Relaxed structures: Al4P3As

A uniaxial stress strained Al4P3As along [100]. Positive strain is tensile. Indices refer to the conventional cell of the ordered crystal (P-4m2). On the cubic axes of the simpler crystal in which P and As aren't told apart, [100] is of the type <110>. The atoms and the rest of the lattice relaxed, so that the only stress is the imposed one.

Al4P3As (P-4m2), relaxed in r2SCAN (VASP):
{"group": "P-4m2", "cell": {"a": 3.905, "c": 11.041}, "sites": [["Al", "2g", 0, 0.5, 0.1227], ["Al", "2g", 0, 0.5, 0.6315], ["As", "1d", 0, 0, 0.5], ["P", "1a", 0, 0, 0], ["P", "2f", 0.5, 0.5, 0.2456]]}

Al4P3As (P-4m2), relaxed in OFR2 (VASP):
{"group": "P-4m2", "cell": {"a": 3.899, "c": 11.02}, "sites": [["Al", "2g", 0, 0.5, 0.1228], ["Al", "2g", 0, 0.5, 0.6316], ["As", "1d", 0, 0, 0.5], ["P", "1a", 0, 0, 0], ["P", "2f", 0.5, 0.5, 0.2456]]}

Al4P3As (P-4m2), relaxed in revTPSS (VASP):
{"group": "P-4m2", "cell": {"a": 3.912, "c": 11.058}, "sites": [["Al", "2g", 0, 0.5, 0.1227], ["Al", "2g", 0, 0.5, 0.6316], ["As", "1d", 0, 0, 0.5], ["P", "1a", 0, 0, 0], ["P", "2f", 0.5, 0.5, 0.2455]]}

Al4P3As (P-4m2), -1.6% uniaxial strain along [100], relaxed in r2SCAN (VASP):
{"group": "Pmm2", "cell": {"a": 3.843, "b": 3.907, "c": 11.124}, "sites": [["Al", "1b", 0, 0.5, 0.1222], ["Al", "1b", 0, 0.5, 0.6308], ["Al", "1c", 0.5, 0, 0.368], ["Al", "1c", 0.5, 0, 0.8766], ["As", "1a", 0, 0, 0.5006], ["P", "1a", 0, 0, 0.0006], ["P", "1d", 0.5, 0.5, 0.2463], ["P", "1d", 0.5, 0.5, 0.7549]]}

Al4P3As (P-4m2), -1.6% uniaxial strain along [100], relaxed in PBEsol (GPAW):
{"group": "Pmm2", "cell": {"a": 3.847, "b": 3.911, "c": 11.135}, "sites": [["Al", "1b", 0, 0.5, 0.122], ["Al", "1b", 0, 0.5, 0.631], ["Al", "1c", 0.5, 0, 0.3677], ["Al", "1c", 0.5, 0, 0.8767], ["As", "1a", 0, 0, 0.5006], ["P", "1a", 0, 0, 0.0006], ["P", "1d", 0.5, 0.5, 0.2461], ["P", "1d", 0.5, 0.5, 0.7551]]}

Al4P3As (P-4m2), -1.6% uniaxial strain along [100], relaxed in OFR2 (VASP):
{"group": "Pmm2", "cell": {"a": 3.837, "b": 3.901, "c": 11.104}, "sites": [["Al", "1b", 0, 0.5, 0.1223], ["Al", "1b", 0, 0.5, 0.6309], ["Al", "1c", 0.5, 0, 0.3678], ["Al", "1c", 0.5, 0, 0.8765], ["As", "1a", 0, 0, 0.5007], ["P", "1a", 0, 0, 0.0006], ["P", "1d", 0.5, 0.5, 0.2463], ["P", "1d", 0.5, 0.5, 0.755]]}

Al4P3As (P-4m2), -1.6% uniaxial strain along [100], relaxed in revTPSS (VASP):
{"group": "Pmm2", "cell": {"a": 3.85, "b": 3.913, "c": 11.145}, "sites": [["Al", "1b", 0, 0.5, 0.1221], ["Al", "1b", 0, 0.5, 0.6309], ["Al", "1c", 0.5, 0, 0.3678], ["Al", "1c", 0.5, 0, 0.8767], ["As", "1a", 0, 0, 0.5006], ["P", "1a", 0, 0, 0.0006], ["P", "1d", 0.5, 0.5, 0.2462], ["P", "1d", 0.5, 0.5, 0.755]]}

Al4P3As (P-4m2), -0.8% uniaxial strain along [100], relaxed in r2SCAN (VASP):
{"group": "Pmm2", "cell": {"a": 3.874, "b": 3.906, "c": 11.083}, "sites": [["Al", "1b", 0, 0.5, 0.1225], ["Al", "1b", 0, 0.5, 0.6311], ["Al", "1c", 0.5, 0, 0.3683], ["Al", "1c", 0.5, 0, 0.877], ["As", "1a", 0, 0, 0.5003], ["P", "1a", 0, 0, 0.0003], ["P", "1d", 0.5, 0.5, 0.2459], ["P", "1d", 0.5, 0.5, 0.7546]]}

Al4P3As (P-4m2), -0.8% uniaxial strain along [100], relaxed in PBEsol (GPAW):
{"group": "Pmm2", "cell": {"a": 3.878, "b": 3.91, "c": 11.092}, "sites": [["Al", "1b", 0, 0.5, 0.1223], ["Al", "1b", 0, 0.5, 0.6314], ["Al", "1c", 0.5, 0, 0.368], ["Al", "1c", 0.5, 0, 0.877], ["As", "1a", 0, 0, 0.5003], ["P", "1a", 0, 0, 0.0003], ["P", "1d", 0.5, 0.5, 0.2458], ["P", "1d", 0.5, 0.5, 0.7549]]}

Al4P3As (P-4m2), -0.8% uniaxial strain along [100], relaxed in OFR2 (VASP):
{"group": "Pmm2", "cell": {"a": 3.868, "b": 3.9, "c": 11.062}, "sites": [["Al", "1b", 0, 0.5, 0.1225], ["Al", "1b", 0, 0.5, 0.6312], ["Al", "1c", 0.5, 0, 0.3681], ["Al", "1c", 0.5, 0, 0.8768], ["As", "1a", 0, 0, 0.5003], ["P", "1a", 0, 0, 0.0003], ["P", "1d", 0.5, 0.5, 0.2459], ["P", "1d", 0.5, 0.5, 0.7547]]}

Al4P3As (P-4m2), -0.8% uniaxial strain along [100], relaxed in revTPSS (VASP):
{"group": "Pmm2", "cell": {"a": 3.881, "b": 3.913, "c": 11.102}, "sites": [["Al", "1b", 0, 0.5, 0.1224], ["Al", "1b", 0, 0.5, 0.6313], ["Al", "1c", 0.5, 0, 0.3681], ["Al", "1c", 0.5, 0, 0.877], ["As", "1a", 0, 0, 0.5003], ["P", "1a", 0, 0, 0.0003], ["P", "1d", 0.5, 0.5, 0.2458], ["P", "1d", 0.5, 0.5, 0.7548]]}

Al4P3As (P-4m2), +0.8% uniaxial strain along [100], relaxed in r2SCAN (VASP):
{"group": "Pmm2", "cell": {"a": 3.905, "b": 3.937, "c": 10.998}, "sites": [["Al", "1b", 0, 0.5, 0.1224], ["Al", "1b", 0, 0.5, 0.6312], ["Al", "1c", 0.5, 0, 0.3682], ["Al", "1c", 0.5, 0, 0.877], ["As", "1a", 0, 0, 0.5003], ["P", "1a", 0, 0, 0.0003], ["P", "1d", 0.5, 0.5, 0.2458], ["P", "1d", 0.5, 0.5, 0.7547]]}

Al4P3As (P-4m2), +0.8% uniaxial strain along [100], relaxed in PBEsol (GPAW):
{"group": "Pmm2", "cell": {"a": 3.909, "b": 3.941, "c": 11.003}, "sites": [["Al", "1b", 0, 0.5, 0.1223], ["Al", "1b", 0, 0.5, 0.6315], ["Al", "1c", 0.5, 0, 0.3679], ["Al", "1c", 0.5, 0, 0.8771], ["As", "1a", 0, 0, 0.5003], ["P", "1a", 0, 0, 0.0003], ["P", "1d", 0.5, 0.5, 0.2457], ["P", "1d", 0.5, 0.5, 0.755]]}

Al4P3As (P-4m2), +0.8% uniaxial strain along [100], relaxed in OFR2 (VASP):
{"group": "Pmm2", "cell": {"a": 3.898, "b": 3.93, "c": 10.977}, "sites": [["Al", "1b", 0, 0.5, 0.1225], ["Al", "1b", 0, 0.5, 0.6314], ["Al", "1c", 0.5, 0, 0.368], ["Al", "1c", 0.5, 0, 0.8768], ["As", "1a", 0, 0, 0.5003], ["P", "1a", 0, 0, 0.0003], ["P", "1d", 0.5, 0.5, 0.2459], ["P", "1d", 0.5, 0.5, 0.7548]]}

Al4P3As (P-4m2), +0.8% uniaxial strain along [100], relaxed in revTPSS (VASP):
{"group": "Pmm2", "cell": {"a": 3.912, "b": 3.944, "c": 11.013}, "sites": [["Al", "1b", 0, 0.5, 0.1223], ["Al", "1b", 0, 0.5, 0.6314], ["Al", "1c", 0.5, 0, 0.368], ["Al", "1c", 0.5, 0, 0.8771], ["As", "1a", 0, 0, 0.5003], ["P", "1a", 0, 0, 0.0003], ["P", "1d", 0.5, 0.5, 0.2458], ["P", "1d", 0.5, 0.5, 0.7548]]}

Al4P3As (P-4m2), +1.6% uniaxial strain along [100], relaxed in r2SCAN (VASP):
{"group": "Pmm2", "cell": {"a": 3.905, "b": 3.968, "c": 10.955}, "sites": [["Al", "1b", 0, 0.5, 0.1221], ["Al", "1b", 0, 0.5, 0.631], ["Al", "1c", 0.5, 0, 0.3679], ["Al", "1c", 0.5, 0, 0.8768], ["As", "1a", 0, 0, 0.5006], ["P", "1a", 0, 0, 0.0006], ["P", "1d", 0.5, 0.5, 0.2461], ["P", "1d", 0.5, 0.5, 0.755]]}

Al4P3As (P-4m2), +1.6% uniaxial strain along [100], relaxed in PBEsol (GPAW):
{"group": "Pmm2", "cell": {"a": 3.908, "b": 3.972, "c": 10.957}, "sites": [["Al", "1b", 0, 0.5, 0.122], ["Al", "1b", 0, 0.5, 0.6312], ["Al", "1c", 0.5, 0, 0.3675], ["Al", "1c", 0.5, 0, 0.8768], ["As", "1a", 0, 0, 0.5006], ["P", "1a", 0, 0, 0.0006], ["P", "1d", 0.5, 0.5, 0.2459], ["P", "1d", 0.5, 0.5, 0.7553]]}

Al4P3As (P-4m2), +1.6% uniaxial strain along [100], relaxed in OFR2 (VASP):
{"group": "Pmm2", "cell": {"a": 3.896, "b": 3.961, "c": 10.936}, "sites": [["Al", "1b", 0, 0.5, 0.1223], ["Al", "1b", 0, 0.5, 0.6311], ["Al", "1c", 0.5, 0, 0.3677], ["Al", "1c", 0.5, 0, 0.8765], ["As", "1a", 0, 0, 0.5007], ["P", "1a", 0, 0, 0.0006], ["P", "1d", 0.5, 0.5, 0.2462], ["P", "1d", 0.5, 0.5, 0.7551]]}

Al4P3As (P-4m2), +1.6% uniaxial strain along [100], relaxed in revTPSS (VASP):
{"group": "Pmm2", "cell": {"a": 3.911, "b": 3.975, "c": 10.967}, "sites": [["Al", "1b", 0, 0.5, 0.122], ["Al", "1b", 0, 0.5, 0.6311], ["Al", "1c", 0.5, 0, 0.3677], ["Al", "1c", 0.5, 0, 0.8768], ["As", "1a", 0, 0, 0.5006], ["P", "1a", 0, 0, 0.0006], ["P", "1d", 0.5, 0.5, 0.246], ["P", "1d", 0.5, 0.5, 0.7552]]}

Al4P3As (P-4m2), +1.6% uniaxial strain along [100], other dimensions held, relaxed in r2SCAN (VASP):
{"group": "Pmm2", "cell": {"a": 3.906, "b": 3.968, "c": 11.041}, "sites": [["Al", "1b", 0, 0.5, 0.1222], ["Al", "1b", 0, 0.5, 0.6309], ["Al", "1c", 0.5, 0, 0.3679], ["Al", "1c", 0.5, 0, 0.8768], ["As", "1a", 0, 0, 0.5006], ["P", "1a", 0, 0, 0.0005], ["P", "1d", 0.5, 0.5, 0.2461], ["P", "1d", 0.5, 0.5, 0.755]]}

Al4P3As (P-4m2), +1.6% uniaxial strain along [100], other dimensions held, relaxed in PBEsol (GPAW):
{"group": "Pmm2", "cell": {"a": 3.909, "b": 3.972, "c": 11.048}, "sites": [["Al", "1b", 0, 0.5, 0.122], ["Al", "1b", 0, 0.5, 0.6312], ["Al", "1c", 0.5, 0, 0.3676], ["Al", "1c", 0.5, 0, 0.8768], ["As", "1a", 0, 0, 0.5006], ["P", "1a", 0, 0, 0.0006], ["P", "1d", 0.5, 0.5, 0.2459], ["P", "1d", 0.5, 0.5, 0.7552]]}

Al4P3As (P-4m2), +1.6% uniaxial strain along [100], other dimensions held, relaxed in OFR2 (VASP):
{"group": "Pmm2", "cell": {"a": 3.899, "b": 3.961, "c": 11.02}, "sites": [["Al", "1b", 0, 0.5, 0.1223], ["Al", "1b", 0, 0.5, 0.631], ["Al", "1c", 0.5, 0, 0.3678], ["Al", "1c", 0.5, 0, 0.8765], ["As", "1a", 0, 0, 0.5006], ["P", "1a", 0, 0, 0.0005], ["P", "1d", 0.5, 0.5, 0.2462], ["P", "1d", 0.5, 0.5, 0.755]]}

Al4P3As (P-4m2), +1.6% uniaxial strain along [100], other dimensions held, relaxed in revTPSS (VASP):
{"group": "Pmm2", "cell": {"a": 3.912, "b": 3.975, "c": 11.058}, "sites": [["Al", "1b", 0, 0.5, 0.1221], ["Al", "1b", 0, 0.5, 0.6311], ["Al", "1c", 0.5, 0, 0.3678], ["Al", "1c", 0.5, 0, 0.8768], ["As", "1a", 0, 0, 0.5006], ["P", "1a", 0, 0, 0.0006], ["P", "1d", 0.5, 0.5, 0.246], ["P", "1d", 0.5, 0.5, 0.7551]]}
